Relaxed structures: Ca2PdH4

In Ca2PdH4, every Ca atom was replaced by Mg, Sr or Ba. Each began in the structure of Ca2PdH4, and the atoms and the lattice relaxed within its symmetry.

Ca2PdH4 (I4/mmm), relaxed in r2SCAN (our DFT code):
{"group": "I4/mmm", "cell": {"a": 3.547, "c": 13.797}, "sites": [["Ca", "4e", 0, 0, 0.3487], ["H", "4d", 0, 0.5, 0.25], ["H", "4e", 0, 0, 0.12], ["Pd", "2a", 0, 0, 0]]}

Ca2PdH4 (I4/mmm), relaxed in WC (GPAW):
{"group": "I4/mmm", "cell": {"a": 3.515, "c": 13.557}, "sites": [["Ca", "4e", 0, 0, 0.3499], ["H", "4d", 0, 0.5, 0.25], ["H", "4e", 0, 0, 0.1225], ["Pd", "2a", 0, 0, 0]]}

Ca2PdH4 (I4/mmm), relaxed in LAK (VASP):
{"group": "I4/mmm", "cell": {"a": 3.59, "c": 14.087}, "sites": [["Ca", "4e", 0, 0, 0.3463], ["H", "4d", 0, 0.5, 0.25], ["H", "4e", 0, 0, 0.1191], ["Pd", "2a", 0, 0, 0]]}

Ca2PdH4 (I4/mmm), relaxed in r2SCAN0+SOC (our DFT code):
{"group": "I4/mmm", "cell": {"a": 3.554, "c": 13.83}, "sites": [["Ca", "4e", 0, 0, 0.3481], ["H", "4d", 0, 0.5, 0.25], ["H", "4e", 0, 0, 0.1192], ["Pd", "2a", 0, 0, 0]]}

Ca2PdH4 (I4/mmm), relaxed in HSE06 (our DFT code):
{"group": "I4/mmm", "cell": {"a": 3.565, "c": 13.851}, "sites": [["Ca", "4e", 0, 0, 0.3479], ["H", "4d", 0, 0.5, 0.25], ["H", "4e", 0, 0, 0.1198], ["Pd", "2a", 0, 0, 0]]}

Ca2PdH4 (I4/mmm), relaxed in vdW-DF-cx (SIESTA):
{"group": "I4/mmm", "cell": {"a": 3.522, "c": 13.588}, "sites": [["Ca", "4e", 0, 0, 0.3496], ["H", "4d", 0, 0.5, 0.25], ["H", "4e", 0, 0, 0.1231], ["Pd", "2a", 0, 0, 0]]}

Mg2PdH4 (I4/mmm), relaxed in r2SCAN (our DFT code):
{"group": "I4/mmm", "cell": {"a": 3.131, "c": 13.009}, "sites": [["H", "4d", 0, 0.5, 0.25], ["H", "4e", 0, 0, 0.1247], ["Mg", "4e", 0, 0, 0.3438], ["Pd", "2a", 0, 0, 0]]}

Mg2PdH4 (I4/mmm), relaxed in LAK (VASP):
{"group": "I4/mmm", "cell": {"a": 3.153, "c": 13.251}, "sites": [["H", "4d", 0, 0.5, 0.25], ["H", "4e", 0, 0, 0.1241], ["Mg", "4e", 0, 0, 0.3403], ["Pd", "2a", 0, 0, 0]]}

Mg2PdH4 (I4/mmm), relaxed in HSE06 (our DFT code):
{"group": "I4/mmm", "cell": {"a": 3.139, "c": 13.016}, "sites": [["H", "4d", 0, 0.5, 0.25], ["H", "4e", 0, 0, 0.1246], ["Mg", "4e", 0, 0, 0.3431], ["Pd", "2a", 0, 0, 0]]}

Sr2PdH4 (I4/mmm), relaxed in LAK (VASP):
{"group": "I4/mmm", "cell": {"a": 3.865, "c": 14.71}, "sites": [["H", "4d", 0, 0.5, 0.25], ["H", "4e", 0, 0, 0.1146], ["Pd", "2a", 0, 0, 0], ["Sr", "4e", 0, 0, 0.3508]]}

Ba2PdH4 (I4/mmm), relaxed in PBEsol (our DFT code):
{"group": "I4/mmm", "cell": {"a": 4.024, "c": 14.547}, "sites": [["Ba", "4e", 0, 0, 0.3593], ["H", "4d", 0, 0.5, 0.25], ["H", "4e", 0, 0, 0.115], ["Pd", "2a", 0, 0, 0]]}

Ba2PdH4 (I4/mmm), relaxed in WC (GPAW):
{"group": "I4/mmm", "cell": {"a": 4.033, "c": 14.616}, "sites": [["Ba", "4e", 0, 0, 0.3591], ["H", "4d", 0, 0.5, 0.25], ["H", "4e", 0, 0, 0.1144], ["Pd", "2a", 0, 0, 0]]}

Ba2PdH4 (I4/mmm), relaxed in LAK (VASP):
{"group": "I4/mmm", "cell": {"a": 4.153, "c": 15.313}, "sites": [["Ba", "4e", 0, 0, 0.3556], ["H", "4d", 0, 0.5, 0.25], ["H", "4e", 0, 0, 0.1106], ["Pd", "2a", 0, 0, 0]]}

Ba2PdH4 (I4/mmm), relaxed in r2SCAN0+SOC (our DFT code):
{"group": "I4/mmm", "cell": {"a": 4.086, "c": 14.972}, "sites": [["Ba", "4e", 0, 0, 0.3572], ["H", "4d", 0, 0.5, 0.25], ["H", "4e", 0, 0, 0.1112], ["Pd", "2a", 0, 0, 0]]}

Ba2PdH4 (I4/mmm), relaxed in HSE06 (our DFT code):
{"group": "I4/mmm", "cell": {"a": 4.095, "c": 15.014}, "sites": [["Ba", "4e", 0, 0, 0.3565], ["H", "4d", 0, 0.5, 0.25], ["H", "4e", 0, 0, 0.1114], ["Pd", "2a", 0, 0, 0]]}

Ba2PdH4 (I4/mmm), relaxed in vdW-DF-cx (SIESTA):
{"group": "I4/mmm", "cell": {"a": 4.047, "c": 14.663}, "sites": [["Ba", "4e", 0, 0, 0.3592], ["H", "4d", 0, 0.5, 0.25], ["H", "4e", 0, 0, 0.1151], ["Pd", "2a", 0, 0, 0]]}

Sr2PdH4 (I4/mmm), held on the lattice of Ca2PdH4, relaxed in LAK (VASP):
{"group": "I4/mmm", "cell": {"a": 3.587, "c": 14.098}, "sites": [["H", "4d", 0, 0.5, 0.25], ["H", "4e", 0, 0, 0.1185], ["Pd", "2a", 0, 0, 0], ["Sr", "4e", 0, 0, 0.354]]}

Sr2PdH4 (I4/mmm), held on the lattice of Ca2PdH4, relaxed in HSE06 (our DFT code):
{"group": "I4/mmm", "cell": {"a": 3.561, "c": 13.865}, "sites": [["H", "4d", 0, 0.5, 0.25], ["H", "4e", 0, 0, 0.1193], ["Pd", "2a", 0, 0, 0], ["Sr", "4e", 0, 0, 0.3548]]}
